Relaxed structures: LaGaOTe2

In LaGaOTe2, every Ga atom was replaced by Al, Sc or In. Each began in the structure of LaGaOTe2, and the atoms and the lattice relaxed within its symmetry.

LaGaOTe2 (Pca21), relaxed in PBEsol:
{"group": "Pca2_1", "cell": {"a": 6.037, "b": 13.33, "c": 6.067}, "sites": [["Ga", "4a", 0.0753, 0.3947, 0.3974], ["La", "4a", 0.0032, 0.0841, 0.0074], ["O", "4a", 0.2494, 0.9983, 0.2531], ["Te", "4a", 0.0036, 0.7873, 0.0097], ["Te", "4a", 0.0083, 0.5891, 0.4712]]}

LaAlOTe2 (Pca21), relaxed in r2SCAN:
{"group": "Pca2_1", "cell": {"a": 6.137, "b": 13.567, "c": 6.163}, "sites": [["Al", "4a", 0.0726, 0.3934, 0.4092], ["La", "4a", 0.0027, 0.0823, 0.9976], ["O", "4a", 0.2496, 0.9989, 0.2446], ["Te", "4a", 0.0039, 0.7865, 0.9988], ["Te", "4a", 0.0053, 0.4153, 0.9886]]}

LaAlOTe2 (Pca21), relaxed in HSE06:
{"group": "Pca2_1", "cell": {"a": 6.079, "b": 13.622, "c": 6.11}, "sites": [["Al", "4a", 0.0692, 0.3936, 0.41], ["La", "4a", 0.0027, 0.0824, 0.9986], ["O", "4a", 0.2496, 0.9989, 0.2457], ["Te", "4a", 0.003, 0.4159, 0.9851], ["Te", "4a", 0.0034, 0.7857, 0.9994]]}

LaScOTe2 (P4/nmm), relaxed in PBEsol:
{"group": "P4/nmm", "origin": 2, "cell": {"a": 4.122, "c": 14.817}, "sites": [["La", "2c", 0.25, 0.25, 0.9203], ["O", "2a", 0.25, 0.75, 0], ["Sc", "2c", 0.25, 0.25, 0.3874], ["Te", "2c", 0.25, 0.25, 0.2057], ["Te", "2c", 0.25, 0.25, 0.5914]]}

LaScOTe2 (P4/nmm), relaxed in HSE06:
{"group": "P4/nmm", "origin": 2, "cell": {"a": 4.172, "c": 15.026}, "sites": [["La", "2c", 0.25, 0.25, 0.9219], ["O", "2a", 0.25, 0.75, 0], ["Sc", "2c", 0.25, 0.25, 0.3832], ["Te", "2c", 0.25, 0.25, 0.2049], ["Te", "2c", 0.25, 0.25, 0.5868]]}

LaInOTe2 (Aem2), relaxed in r2SCAN:
{"group": "Aem2", "cell": {"a": 14.493, "b": 6.089, "c": 6.108}, "sites": [["In", "4c", 0.3888, 0.25, 0.205], ["La", "4c", 0.0785, 0.25, 0.7374], ["O", "4a", 0, 0, 0.4861], ["Te", "4c", 0.2, 0.25, 0.2381], ["Te", "4c", 0.4112, 0.25, 0.7222]]}

LaInOTe2 (Aem2), relaxed in HSE06:
{"group": "Aem2", "cell": {"a": 14.435, "b": 6.061, "c": 6.124}, "sites": [["In", "4c", 0.388, 0.25, 0.1836], ["La", "4c", 0.0781, 0.25, 0.7469], ["O", "4a", 0, 0, 0.4943], ["Te", "4c", 0.2009, 0.25, 0.2475], ["Te", "4c", 0.4131, 0.25, 0.7165]]}

LaInOTe2 (Pca21), held on the lattice of LaGaOTe2, relaxed in PBEsol:
{"group": "Pca2_1", "cell": {"a": 6.037, "b": 13.329, "c": 6.067}, "sites": [["In", "4a", 0.0048, 0.3942, 0.4052], ["La", "4a", 0.0002, 0.0821, 0.0159], ["O", "4a", 0.2499, 0.9998, 0.2608], ["Te", "4a", 0.0002, 0.802, 0.0191], ["Te", "4a", 0.0023, 0.6042, 0.4379]]}

LaInOTe2 (Pca21), held on the lattice of LaGaOTe2, relaxed in r2SCAN:
{"group": "Pca2_1", "cell": {"a": 6.17, "b": 13.412, "c": 6.188}, "sites": [["In", "4a", 0.0361, 0.392, 0.4082], ["La", "4a", 0.0018, 0.0805, 0.0102], ["O", "4a", 0.2495, 0.9991, 0.2542], ["Te", "4a", 0.0022, 0.8016, 0.013], ["Te", "4a", 0.0105, 0.5989, 0.4533]]}

LaInOTe2 (Pca21), held on the lattice of LaGaOTe2, relaxed in HSE06:
{"group": "Pca2_1", "cell": {"a": 6.131, "b": 13.44, "c": 6.152}, "sites": [["In", "4a", 0.0413, 0.391, 0.4031], ["La", "4a", 0.0023, 0.0803, 0.0131], ["O", "4a", 0.2494, 0.9988, 0.2569], ["Te", "4a", 0.0024, 0.8003, 0.0157], ["Te", "4a", 0.0136, 0.5967, 0.45]]}
